Relaxed structures: AlBSb2

In AlBSb2, every Sb atom was replaced by P or As. Each began in the structure of AlBSb2, and the atoms and the lattice relaxed within its symmetry.

AlBSb2 (C2/m), unstable to distortion according to a learned potential, relaxed in LDA (SIESTA):
{"group": "C2/m", "cell": {"a": 11.454, "b": 3.648, "c": 8.888, "beta": 116.25}, "sites": [["Al", "4i", 0.1082, 0, 0.2141], ["B", "4i", 0.1881, 0.5, 0.7157], ["Sb", "4i", 0.096, 0.5, 0.8945], ["Sb", "4i", 0.1353, 0, 0.5488]]}

AlBP2 (C2/m), unstable to distortion according to a learned potential, relaxed in rev-vdW-DF2 (VASP):
{"group": "C2/m", "cell": {"a": 10.798, "b": 3.262, "c": 7.245, "beta": 113.64}, "sites": [["Al", "4i", 0.1113, 0, 0.1909], ["B", "4i", 0.1677, 0.5, 0.7026], ["P", "4i", 0.0814, 0.5, 0.8901], ["P", "4i", 0.1123, 0, 0.5412]]}

AlBP2 (C2/m), unstable to distortion according to a learned potential, relaxed in LDA (SIESTA):
{"group": "C2/m", "cell": {"a": 10.747, "b": 3.24, "c": 7.172, "beta": 113.78}, "sites": [["Al", "4i", 0.1108, 0, 0.1909], ["B", "4i", 0.1686, 0.5, 0.7035], ["P", "4i", 0.0823, 0.5, 0.8927], ["P", "4i", 0.112, 0, 0.5404]]}

AlBAs2 (C2/m), unstable to distortion according to a learned potential, relaxed in rev-vdW-DF2 (VASP):
{"group": "C2/m", "cell": {"a": 10.676, "b": 3.311, "c": 8.775, "beta": 114.39}, "sites": [["Al", "4i", 0.1098, 0, 0.2474], ["As", "4i", 0.0934, 0.5, 0.8817], ["As", "4i", 0.1276, 0, 0.5513], ["B", "4i", 0.1741, 0.5, 0.7031]]}

AlBAs2 (C2/m), unstable to distortion according to a learned potential, relaxed in LDA (SIESTA) (doubtful: it relaxed to a cell whose proportions differ from the given one's by over 8%):
{"group": "C2/m", "cell": {"a": 10.967, "b": 3.349, "c": 7.909, "beta": 114.88}, "sites": [["Al", "4i", 0.1091, 0, 0.2026], ["As", "4i", 0.087, 0.5, 0.891], ["As", "4i", 0.123, 0, 0.5436], ["B", "4i", 0.1767, 0.5, 0.7091]]}

AlBAs2 (C2/m), held on the lattice of AlBSb2, relaxed in rev-vdW-DF2 (VASP):
{"group": "C2/m", "cell": {"a": 11.37, "b": 3.616, "c": 9.484, "beta": 114.96}, "sites": [["Al", "4i", 0.1146, 0, 0.2713], ["As", "4i", 0.0748, 0.5, 0.8323], ["As", "4i", 0.1204, 0, 0.5482], ["B", "4i", 0.1761, 0.5, 0.6861]]}

AlBAs2 (C2/m), held on the lattice of AlBSb2, relaxed in LDA (SIESTA):
{"group": "C2/m", "cell": {"a": 11.455, "b": 3.648, "c": 8.884, "beta": 116.25}, "sites": [["Al", "4i", 0.1126, 0, 0.2514], ["As", "4i", 0.0717, 0.5, 0.8503], ["As", "4i", 0.1212, 0, 0.5523], ["B", "4i", 0.1761, 0.5, 0.6995]]}
